Relaxed structures: TlAsF6

Films of TlAsF6 with (11-20) faces were cut to different thicknesses. Each has the bulk's composition, and bare surfaces. The in-plane lattice was held at the bulk's, and all atoms relaxed.

TlAsF6 (R-3), relaxed in HSE06 (VASP):
{"group": "R-3", "cell": {"a": 7.668, "c": 7.771}, "sites": [["As", "3b", 0, 0, 0.5], ["F", "18f", 0.0731, 0.2101, 0.6307], ["Tl", "3a", 0, 0, 0]]}

TlAsF6 (R-3), relaxed in PBEsol (Quantum ESPRESSO):
{"group": "R-3", "cell": {"a": 7.596, "c": 7.504}, "sites": [["As", "3b", 0, 0, 0.5], ["F", "18f", 0.0742, 0.2155, 0.6384], ["Tl", "3a", 0, 0, 0]]}

TlAsF6 (R-3), relaxed in r2SCAN (VASP):
{"group": "R-3", "cell": {"a": 7.426, "c": 7.492}, "sites": [["As", "3b", 0, 0, 0.5], ["F", "18f", 0.0568, 0.2133, 0.636], ["Tl", "3a", 0, 0, 0]]}

The (11-20) surface of TlAsF6 (R-3), 7.6 Å film, relaxed in HSE06 (VASP):
16
Lattice="5.1362 0.0552 0 -1.2814 6.7018 0 0 0 19.469" pbc="T T F"
F 0.241 6.073 6.517
F 3.666 0.647 6.556
As 2.557 0.036 7.729
F 1.701 1.561 7.698
F 2.131 5.213 7.817
Tl -0.638 3.354 7.975
F 3.584 0.675 9.004
F 0.171 6.15 8.964
F 0.911 2.731 10.465
F 3.043 3.958 10.505
Tl 3.852 6.754 11.494
As 1.938 3.37 11.74
F 1.084 4.895 11.652
F 2.795 1.846 11.771
F 0.829 2.759 12.913
F 2.973 4.034 12.952

The (11-20) surface of TlAsF6 (R-3), 7.6 Å film, relaxed in PBEsol (Quantum ESPRESSO):
16
Lattice="5.0418 0.0039 0 -1.3228 6.5151 0 0 0 19.469" pbc="T T F"
F 0.244 5.823 6.462
F 3.78 0.546 6.665
F 1.712 1.588 7.588
As 2.517 0.009 7.761
Tl -0.636 3.253 8.023
F 1.996 4.95 8.002
F -0.065 6.013 8.929
F 3.456 0.686 9.131
F 0.924 2.575 10.338
F 3.122 3.764 10.54
Tl 5.017 0.009 11.446
F 1.062 4.827 11.467
As 1.864 3.252 11.708
F 2.668 1.673 11.881
F 0.601 2.715 12.804
F 2.813 3.953 13.007

The (11-20) surface of TlAsF6 (R-3), 7.6 Å film, relaxed in r2SCAN (VASP):
16
Lattice="4.9613 0.0467 0 -1.2464 6.465 0 0 0 19.469" pbc="T T F"
F 0.405 5.769 6.501
F 3.834 0.464 6.843
F 1.755 1.592 7.513
As 2.482 0.029 7.833
Tl -0.603 3.228 7.992
F 1.96 4.937 8.21
F -0.116 6.078 8.882
F 3.304 0.735 9.224
F 1.034 2.544 10.245
F 3.207 3.666 10.587
F 1.132 4.807 11.259
Tl 4.941 0.051 11.477
As 1.856 3.25 11.636
F 2.583 1.687 11.956
F 0.504 2.815 12.626
F 2.686 3.975 12.968

The (11-20) surface of TlAsF6 (R-3), 11.3 Å film, relaxed in HSE06 (VASP):
24
Lattice="5.1362 0.0552 0 -1.2814 6.7018 0 0 0 23.2501" pbc="T T F"
F 0.336 5.996 6.457
F 3.753 0.567 6.566
F 1.723 1.55 7.524
As 1.288 6.729 7.704
Tl -0.622 3.34 7.83
F 2.131 5.208 7.925
F 0.104 6.209 8.887
F 3.517 0.74 8.996
F 0.966 2.806 10.288
F 3.206 3.837 10.531
F 1.24 4.971 11.461
Tl 0 0 11.625
As 1.927 3.378 11.625
F 2.615 1.786 11.79
F 0.649 2.92 12.719
F 2.889 3.951 12.962
F 0.337 6.017 14.254
F 3.751 0.548 14.363
F 1.723 1.549 15.325
Tl 4.477 3.417 15.42
As 2.567 0.028 15.546
F 2.132 5.207 15.727
F 0.101 6.19 16.684
F 3.519 0.761 16.793

The (11-20) surface of TlAsF6 (R-3), 11.3 Å film, relaxed in PBEsol (Quantum ESPRESSO):
24
Lattice="5.0418 0.0039 0 -1.3228 6.5151 0 0 0 23.2501" pbc="T T F"
F 0.233 5.804 6.479
F 3.753 0.547 6.647
F 1.693 1.572 7.595
As 1.193 6.515 7.771
Tl -0.653 3.25 7.914
F 2.014 4.945 7.989
F -0.044 5.991 8.947
F 3.469 0.689 9.117
F 0.895 2.631 10.273
F 3.166 3.719 10.513
F 1.147 4.869 11.416
Tl 0 0 11.625
As 1.86 3.26 11.625
F 2.572 1.65 11.834
F 0.553 2.8 12.738
F 2.824 3.888 12.977
F 0.25 5.83 14.133
F 3.763 0.528 14.303
F 1.705 1.574 15.261
Tl 4.372 3.269 15.336
As 2.526 0.004 15.479
F 2.026 4.947 15.655
F -0.034 5.972 16.604
F 3.486 0.715 16.772

The (11-20) surface of TlAsF6 (R-3), 11.3 Å film, relaxed in r2SCAN (VASP):
24
Lattice="4.9613 0.0467 0 -1.2464 6.465 0 0 0 23.2501" pbc="T T F"
F 0.385 5.76 6.534
F 3.804 0.469 6.86
F 1.722 1.585 7.541
As 2.463 0.027 7.866
Tl 4.327 3.278 7.948
F 1.955 4.937 8.231
F -0.124 6.064 8.917
F 3.289 0.742 9.243
F 1.01 2.58 10.253
F 3.231 3.635 10.611
F 1.19 4.832 11.28
Tl 0 0 11.625
As 1.857 3.256 11.625
F 2.525 1.68 11.97
F 0.483 2.877 12.639
F 2.705 3.932 12.997
F 0.426 5.77 14.007
F 3.838 0.448 14.333
F 1.759 1.575 15.019
Tl -0.612 3.233 15.302
As 1.252 6.485 15.384
F 1.993 4.927 15.709
F -0.089 6.043 16.39
F 3.33 0.751 16.716
